Relaxed structures: NbCr2

In NbCr2, one Cr atom in 16 was replaced by Ga, Ge or As. All runs used one cell of 24 atoms, in which the atoms and the lattice relaxed.

Ga substituting for Cr in NbCr2 (Fd-3m), 1 in 16, relaxed in r2SCAN (VASP):
{"group": "R-3m", "cell": {"a": 9.71, "c": 12.138}, "sites": [["Cr", "9d", 0, 0.5, 0.5], ["Cr", "18f", 0, 0.2498, 0], ["Cr", "18h", 0.0851, 0.1701, 0.6712], ["Ga", "3b", 0, 0, 0.5], ["Nb", "6c", 0, 0, 0.1232], ["Nb", "18h", 0.0002, 0.5001, 0.8754]]}

Ga substituting for Cr in NbCr2 (Fd-3m), 1 in 16, relaxed in PBEsol (Quantum ESPRESSO):
{"group": "R-3m", "cell": {"a": 9.669, "c": 12.073}, "sites": [["Cr", "9d", 0, 0.5, 0.5], ["Cr", "18f", 0, 0.2499, 0], ["Cr", "18h", 0.0848, 0.1696, 0.671], ["Ga", "3b", 0, 0, 0.5], ["Nb", "6c", 0, 0, 0.1234], ["Nb", "18h", 0.0001, 0.5001, 0.8754]]}

Ga substituting for Cr in NbCr2 (Fd-3m), 1 in 16, relaxed in MS1 (VASP):
{"group": "R-3m", "cell": {"a": 9.663, "c": 12.145}, "sites": [["Cr", "9d", 0, 0.5, 0.5], ["Cr", "18f", 0, 0.2497, 0], ["Cr", "18h", 0.0853, 0.1706, 0.6709], ["Ga", "3b", 0, 0, 0.5], ["Nb", "6c", 0, 0, 0.1234], ["Nb", "18h", 0.0001, 0.5001, 0.8755]]}

Ge substituting for Cr in NbCr2 (Fd-3m), 1 in 16, relaxed in r2SCAN (VASP):
{"group": "R-3m", "cell": {"a": 9.722, "c": 12.095}, "sites": [["Cr", "9d", 0, 0.5, 0.5], ["Cr", "18f", 0, 0.2493, 0], ["Cr", "18h", 0.0852, 0.1703, 0.671], ["Ge", "3b", 0, 0, 0.5], ["Nb", "6c", 0, 0, 0.124], ["Nb", "18h", 0.0009, 0.5004, 0.1245]]}

Ge substituting for Cr in NbCr2 (Fd-3m), 1 in 16, relaxed in PBEsol (Quantum ESPRESSO):
{"group": "R-3m", "cell": {"a": 9.682, "c": 12.029}, "sites": [["Cr", "9d", 0, 0.5, 0.5], ["Cr", "18f", 0, 0.2494, 0], ["Cr", "18h", 0.0848, 0.1696, 0.6707], ["Ge", "3b", 0, 0, 0.5], ["Nb", "6c", 0, 0, 0.1242], ["Nb", "18h", 0.0009, 0.5004, 0.1245]]}

Ge substituting for Cr in NbCr2 (Fd-3m), 1 in 16, relaxed in MS1 (VASP):
{"group": "R-3m", "cell": {"a": 9.681, "c": 12.084}, "sites": [["Cr", "9d", 0, 0.5, 0.5], ["Cr", "18f", 0, 0.2492, 0], ["Cr", "18h", 0.0853, 0.1706, 0.6707], ["Ge", "3b", 0, 0, 0.5], ["Nb", "6c", 0, 0, 0.1243], ["Nb", "18h", 0.0013, 0.5006, 0.1245]]}

As substituting for Cr in NbCr2 (Fd-3m), 1 in 16, relaxed in r2SCAN (VASP):
{"group": "R-3m", "cell": {"a": 9.727, "c": 12.066}, "sites": [["As", "3b", 0, 0, 0.5], ["Cr", "9d", 0, 0.5, 0.5], ["Cr", "18f", 0, 0.2484, 0], ["Cr", "18h", 0.0854, 0.1707, 0.6709], ["Nb", "6c", 0, 0, 0.1254], ["Nb", "18h", 0.0016, 0.5008, 0.1243]]}

As substituting for Cr in NbCr2 (Fd-3m), 1 in 16, relaxed in PBEsol (Quantum ESPRESSO):
{"group": "R-3m", "cell": {"a": 9.69, "c": 11.994}, "sites": [["As", "3b", 0, 0, 0.5], ["Cr", "9d", 0, 0.5, 0.5], ["Cr", "18f", 0, 0.2486, 0], ["Cr", "18h", 0.085, 0.1699, 0.6707], ["Nb", "6c", 0, 0, 0.1255], ["Nb", "18h", 0.0015, 0.5007, 0.1244]]}

As substituting for Cr in NbCr2 (Fd-3m), 1 in 16, relaxed in MS1 (VASP):
{"group": "R-3m", "cell": {"a": 9.689, "c": 12.045}, "sites": [["As", "3b", 0, 0, 0.5], ["Cr", "9d", 0, 0.5, 0.5], ["Cr", "18f", 0, 0.2484, 0], ["Cr", "18h", 0.0855, 0.171, 0.6705], ["Nb", "6c", 0, 0, 0.1258], ["Nb", "18h", 0.0021, 0.5011, 0.1243]]}
